Relaxed structures: TiCo2Al3

In TiCo2Al3, one Al atom in 12 (8-fold site) was replaced by Zn, Ge or Pb. All runs used one cell of 24 atoms, in which the atoms and the lattice relaxed.

TiCo2Al3 (P4/mmm), relaxed in vdW-DF3-opt2 (Quantum ESPRESSO):
{"group": "P4/mmm", "cell": {"a": 2.812, "c": 9.739}, "sites": [["Al", "1d", 0.5, 0.5, 0.5], ["Al", "2h", 0.5, 0.5, 0.205], ["Co", "2g", 0, 0, 0.3524], ["Ti", "1a", 0, 0, 0]]}

TiCo2Al3 (P4/mmm), relaxed in r2SCAN+SOC (our DFT code):
{"group": "P4/mmm", "cell": {"a": 2.81, "c": 9.737}, "sites": [["Al", "1d", 0.5, 0.5, 0.5], ["Al", "2h", 0.5, 0.5, 0.2061], ["Co", "2g", 0, 0, 0.3531], ["Ti", "1a", 0, 0, 0]]}

TiCo2Al3 (P4/mmm), relaxed in HSE06 (our DFT code):
{"group": "P4/mmm", "cell": {"a": 2.798, "c": 9.718}, "sites": [["Al", "1d", 0.5, 0.5, 0.5], ["Al", "2h", 0.5, 0.5, 0.2064], ["Co", "2g", 0, 0, 0.3538], ["Ti", "1a", 0, 0, 0]]}

Zn substituting for Al (8-fold site) in TiCo2Al3 (P4/mmm), 1 in 12, relaxed in r2SCAN (our DFT code):
{"group": "I4/mmm", "cell": {"a": 5.638, "c": 19.362}, "sites": [["Al", "2a", 0, 0, 0], ["Al", "4c", 0, 0.5, 0], ["Al", "4e", 0, 0, 0.1466], ["Al", "4e", 0, 0, 0.3535], ["Al", "8g", 0, 0.5, 0.1469], ["Co", "16m", 0.2489, 0.2489, 0.0741], ["Ti", "8f", 0.25, 0.25, 0.25], ["Zn", "2b", 0, 0, 0.5]]}

Zn substituting for Al (8-fold site) in TiCo2Al3 (P4/mmm), 1 in 12, relaxed in PBEsol (our DFT code):
{"group": "I4/mmm", "cell": {"a": 5.625, "c": 19.314}, "sites": [["Al", "2a", 0, 0, 0], ["Al", "4c", 0, 0.5, 0], ["Al", "4e", 0, 0, 0.147], ["Al", "4e", 0, 0, 0.353], ["Al", "8g", 0, 0.5, 0.1473], ["Co", "16m", 0.2493, 0.2493, 0.0742], ["Ti", "8f", 0.25, 0.25, 0.25], ["Zn", "2b", 0, 0, 0.5]]}

Zn substituting for Al (8-fold site) in TiCo2Al3 (P4/mmm), 1 in 12, relaxed in vdW-DF3-opt2 (Quantum ESPRESSO):
{"group": "I4/mmm", "cell": {"a": 5.637, "c": 19.391}, "sites": [["Al", "2a", 0, 0, 0], ["Al", "4c", 0, 0.5, 0], ["Al", "4e", 0, 0, 0.1472], ["Al", "4e", 0, 0, 0.3529], ["Al", "8g", 0, 0.5, 0.1474], ["Co", "16m", 0.2491, 0.2491, 0.0743], ["Ti", "8f", 0.25, 0.25, 0.25], ["Zn", "2b", 0, 0, 0.5]]}

Zn substituting for Al (8-fold site) in TiCo2Al3 (P4/mmm), 1 in 12, relaxed in r2SCAN+SOC (our DFT code):
{"group": "I4/mmm", "cell": {"a": 5.638, "c": 19.36}, "sites": [["Al", "2a", 0, 0, 0], ["Al", "4c", 0, 0.5, 0], ["Al", "4e", 0, 0, 0.1466], ["Al", "4e", 0, 0, 0.3535], ["Al", "8g", 0, 0.5, 0.1469], ["Co", "16m", 0.2489, 0.2489, 0.0741], ["Ti", "8f", 0.25, 0.25, 0.25], ["Zn", "2b", 0, 0, 0.5]]}

Zn substituting for Al (8-fold site) in TiCo2Al3 (P4/mmm), 1 in 12, relaxed in HSE06 (our DFT code):
{"group": "I4/mmm", "cell": {"a": 5.627, "c": 19.257}, "sites": [["Al", "2a", 0, 0, 0], ["Al", "4c", 0, 0.5, 0], ["Al", "4e", 0, 0, 0.1471], ["Al", "4e", 0, 0, 0.3539], ["Al", "8g", 0, 0.5, 0.147], ["Co", "16m", 0.2474, 0.2474, 0.0744], ["Ti", "8f", 0.25, 0.25, 0.25], ["Zn", "2b", 0, 0, 0.5]]}

Ge substituting for Al (8-fold site) in TiCo2Al3 (P4/mmm), 1 in 12, relaxed in r2SCAN (our DFT code):
{"group": "I4/mmm", "cell": {"a": 5.597, "c": 19.682}, "sites": [["Al", "2a", 0, 0, 0], ["Al", "4c", 0, 0.5, 0], ["Al", "4e", 0, 0, 0.1465], ["Al", "4e", 0, 0, 0.3514], ["Al", "8g", 0, 0.5, 0.147], ["Co", "16m", 0.2477, 0.2477, 0.4275], ["Ge", "2b", 0, 0, 0.5], ["Ti", "8f", 0.25, 0.25, 0.25]]}

Ge substituting for Al (8-fold site) in TiCo2Al3 (P4/mmm), 1 in 12, relaxed in PBEsol (our DFT code):
{"group": "I4/mmm", "cell": {"a": 5.593, "c": 19.571}, "sites": [["Al", "2a", 0, 0, 0], ["Al", "4c", 0, 0.5, 0], ["Al", "4e", 0, 0, 0.1469], ["Al", "4e", 0, 0, 0.3508], ["Al", "8g", 0, 0.5, 0.1475], ["Co", "16m", 0.2476, 0.2476, 0.4271], ["Ge", "2b", 0, 0, 0.5], ["Ti", "8f", 0.25, 0.25, 0.25]]}

Ge substituting for Al (8-fold site) in TiCo2Al3 (P4/mmm), 1 in 12, relaxed in vdW-DF3-opt2 (Quantum ESPRESSO):
{"group": "I4/mmm", "cell": {"a": 5.606, "c": 19.652}, "sites": [["Al", "2a", 0, 0, 0], ["Al", "4c", 0, 0.5, 0], ["Al", "4e", 0, 0, 0.1471], ["Al", "4e", 0, 0, 0.3506], ["Al", "8g", 0, 0.5, 0.1476], ["Co", "16m", 0.2477, 0.2477, 0.4271], ["Ge", "2b", 0, 0, 0.5], ["Ti", "8f", 0.25, 0.25, 0.25]]}

Ge substituting for Al (8-fold site) in TiCo2Al3 (P4/mmm), 1 in 12, relaxed in r2SCAN+SOC (our DFT code):
{"group": "I4/mmm", "cell": {"a": 5.597, "c": 19.684}, "sites": [["Al", "2a", 0, 0, 0], ["Al", "4c", 0, 0.5, 0], ["Al", "4e", 0, 0, 0.1465], ["Al", "4e", 0, 0, 0.3514], ["Al", "8g", 0, 0.5, 0.147], ["Co", "16m", 0.2477, 0.2477, 0.4275], ["Ge", "2b", 0, 0, 0.5], ["Ti", "8f", 0.25, 0.25, 0.25]]}

Ge substituting for Al (8-fold site) in TiCo2Al3 (P4/mmm), 1 in 12, relaxed in HSE06 (our DFT code):
{"group": "I4/mmm", "cell": {"a": 5.553, "c": 19.815}, "sites": [["Al", "2a", 0, 0, 0], ["Al", "4c", 0, 0.5, 0], ["Al", "4e", 0, 0, 0.146], ["Al", "4e", 0, 0, 0.3521], ["Al", "8g", 0, 0.5, 0.1465], ["Co", "16m", 0.248, 0.248, 0.4284], ["Ge", "2b", 0, 0, 0.5], ["Ti", "8f", 0.25, 0.25, 0.25]]}

Pb substituting for Al (8-fold site) in TiCo2Al3 (P4/mmm), 1 in 12, relaxed in r2SCAN (our DFT code):
{"group": "I4/mmm", "cell": {"a": 5.682, "c": 19.764}, "sites": [["Al", "2a", 0, 0, 0], ["Al", "4c", 0, 0.5, 0], ["Al", "4e", 0, 0, 0.1498], ["Al", "4e", 0, 0, 0.3494], ["Al", "8g", 0, 0.5, 0.1487], ["Co", "16m", 0.2435, 0.2435, 0.077], ["Pb", "2b", 0, 0, 0.5], ["Ti", "8f", 0.25, 0.25, 0.25]]}

Pb substituting for Al (8-fold site) in TiCo2Al3 (P4/mmm), 1 in 12, relaxed in PBEsol (our DFT code):
{"group": "I4/mmm", "cell": {"a": 5.676, "c": 19.66}, "sites": [["Al", "2a", 0, 0, 0], ["Al", "4c", 0, 0.5, 0], ["Al", "4e", 0, 0, 0.1503], ["Al", "4e", 0, 0, 0.3491], ["Al", "8g", 0, 0.5, 0.1491], ["Co", "16m", 0.2436, 0.2436, 0.0773], ["Pb", "2b", 0, 0, 0.5], ["Ti", "8f", 0.25, 0.25, 0.25]]}

Pb substituting for Al (8-fold site) in TiCo2Al3 (P4/mmm), 1 in 12, relaxed in vdW-DF3-opt2 (Quantum ESPRESSO):
{"group": "I4/mmm", "cell": {"a": 5.685, "c": 19.776}, "sites": [["Al", "2a", 0, 0, 0], ["Al", "4c", 0, 0.5, 0], ["Al", "4e", 0, 0, 0.1506], ["Al", "4e", 0, 0, 0.3489], ["Al", "8g", 0, 0.5, 0.1493], ["Co", "16m", 0.2434, 0.2434, 0.0775], ["Pb", "2b", 0, 0, 0.5], ["Ti", "8f", 0.25, 0.25, 0.25]]}

Pb substituting for Al (8-fold site) in TiCo2Al3 (P4/mmm), 1 in 12, relaxed in r2SCAN+SOC (our DFT code):
{"group": "I4/mmm", "cell": {"a": 5.681, "c": 19.766}, "sites": [["Al", "2a", 0, 0, 0], ["Al", "4c", 0, 0.5, 0], ["Al", "4e", 0, 0, 0.1497], ["Al", "4e", 0, 0, 0.3493], ["Al", "8g", 0, 0.5, 0.1487], ["Co", "16m", 0.2437, 0.2437, 0.0769], ["Pb", "2b", 0, 0, 0.5], ["Ti", "8f", 0.25, 0.25, 0.25]]}

Pb substituting for Al (8-fold site) in TiCo2Al3 (P4/mmm), 1 in 12, relaxed in HSE06 (our DFT code):
{"group": "I4/mmm", "cell": {"a": 5.64, "c": 19.869}, "sites": [["Al", "2a", 0, 0, 0], ["Al", "4c", 0, 0.5, 0], ["Al", "4e", 0, 0, 0.1492], ["Al", "4e", 0, 0, 0.3498], ["Al", "8g", 0, 0.5, 0.1483], ["Co", "16m", 0.2436, 0.2436, 0.0765], ["Pb", "2b", 0, 0, 0.5], ["Ti", "8f", 0.25, 0.25, 0.25]]}
